Relaxed structures: Mg2Sc2Pt3

In Mg2Sc2Pt3, every Sc atom was replaced by Y, Zr, La or Lu. Each began in the structure of Mg2Sc2Pt3, and the atoms and the lattice relaxed within its symmetry.

Mg2Y2Pt3 (R-3m), relaxed in PBEsol (VASP):
{"group": "R-3m", "cell": {"a": 4.777, "c": 21.526}, "sites": [["Mg", "6c", 0, 0, 0.1301], ["Pt", "3a", 0, 0, 0], ["Pt", "6c", 0, 0, 0.2521], ["Y", "6c", 0, 0, 0.3855]]}

Mg2Zr2Pt3 (R-3m), relaxed in PBEsol (VASP):
{"group": "R-3m", "cell": {"a": 4.628, "c": 21.322}, "sites": [["Mg", "6c", 0, 0, 0.132], ["Pt", "3a", 0, 0, 0], ["Pt", "6c", 0, 0, 0.2584], ["Zr", "6c", 0, 0, 0.3856]]}

Mg2La2Pt3 (R-3m), unstable to distortion according to a learned potential, relaxed in PBEsol (VASP):
{"group": "R-3m", "cell": {"a": 4.984, "c": 21.723}, "sites": [["La", "6c", 0, 0, 0.3874], ["Mg", "6c", 0, 0, 0.1296], ["Pt", "3a", 0, 0, 0], ["Pt", "6c", 0, 0, 0.2493]]}

Mg2Lu2Pt3 (R-3m), relaxed in PBEsol (VASP):
{"group": "R-3m", "cell": {"a": 4.695, "c": 21.555}, "sites": [["Lu", "6c", 0, 0, 0.384], ["Mg", "6c", 0, 0, 0.1301], ["Pt", "3a", 0, 0, 0], ["Pt", "6c", 0, 0, 0.2529]]}

Mg2Lu2Pt3 (R-3m), held on the lattice of Mg2Sc2Pt3, relaxed in r2SCAN (VASP):
{"group": "R-3m", "cell": {"a": 4.578, "c": 21.452}, "sites": [["Lu", "6c", 0, 0, 0.3849], ["Mg", "6c", 0, 0, 0.1308], ["Pt", "3a", 0, 0, 0], ["Pt", "6c", 0, 0, 0.2509]]}

Mg2Lu2Pt3 (R-3m), held on the lattice of Mg2Sc2Pt3, relaxed in PBEsol (VASP):
{"group": "R-3m", "cell": {"a": 4.55, "c": 21.359}, "sites": [["Lu", "6c", 0, 0, 0.3851], ["Mg", "6c", 0, 0, 0.131], ["Pt", "3a", 0, 0, 0], ["Pt", "6c", 0, 0, 0.252]]}
